Relaxed structures: SrFeNO2

In SrFeNO2, every Fe atom was replaced by Mn, Ga or Ru. Each began in the structure of SrFeNO2, and the atoms and the lattice relaxed within its symmetry.

SrGaNO2 (P4/mmm), held on the lattice of SrFeNO2, relaxed in PBE (VASP):
{"group": "P4/mmm", "cell": {"a": 3.996, "c": 3.593}, "sites": [["Ga", "1d", 0.5, 0.5, 0.5], ["N", "1c", 0.5, 0.5, 0], ["O", "2e", 0, 0.5, 0.5], ["Sr", "1a", 0, 0, 0]]}
